Relaxed structures: La2CrO6

Biaxial strain was applied to La2CrO6 in the (001) plane. Positive strain is tensile. The atoms and the rest of the lattice relaxed, so that the only stress is the imposed one.

La2CrO6 (I-42m), -0.5% biaxial strain in the (001) plane, relaxed in PBE (VASP):
{"group": "I-42m", "cell": {"a": 4.277, "c": 15.69}, "sites": [["Cr", "2a", 0, 0, 0], ["La", "4e", 0, 0, 0.3235], ["O", "4d", 0, 0.5, 0.25], ["O", "8i", 0.2191, 0.2191, 0.9371]]}

La2CrO6 (I-42m), -1% biaxial strain in the (001) plane, relaxed in PBE (VASP):
{"group": "I-42m", "cell": {"a": 4.256, "c": 15.774}, "sites": [["Cr", "2a", 0, 0, 0], ["La", "4e", 0, 0, 0.3237], ["O", "4d", 0, 0.5, 0.25], ["O", "8i", 0.2199, 0.2199, 0.9373]]}

La2CrO6 (I-42m), -1.5% biaxial strain in the (001) plane, relaxed in PBE (VASP):
{"group": "I-42m", "cell": {"a": 4.234, "c": 15.857}, "sites": [["Cr", "2a", 0, 0, 0], ["La", "4e", 0, 0, 0.3239], ["O", "4d", 0, 0.5, 0.25], ["O", "8i", 0.2207, 0.2207, 0.9374]]}

La2CrO6 (I-42m), -1.5% biaxial strain in the (001) plane, other dimensions held, relaxed in PBE (VASP):
{"group": "I-42m", "cell": {"a": 4.234, "c": 15.607}, "sites": [["Cr", "2a", 0, 0, 0], ["La", "4e", 0, 0, 0.3237], ["O", "4d", 0, 0.5, 0.25], ["O", "8i", 0.221, 0.221, 0.937]]}
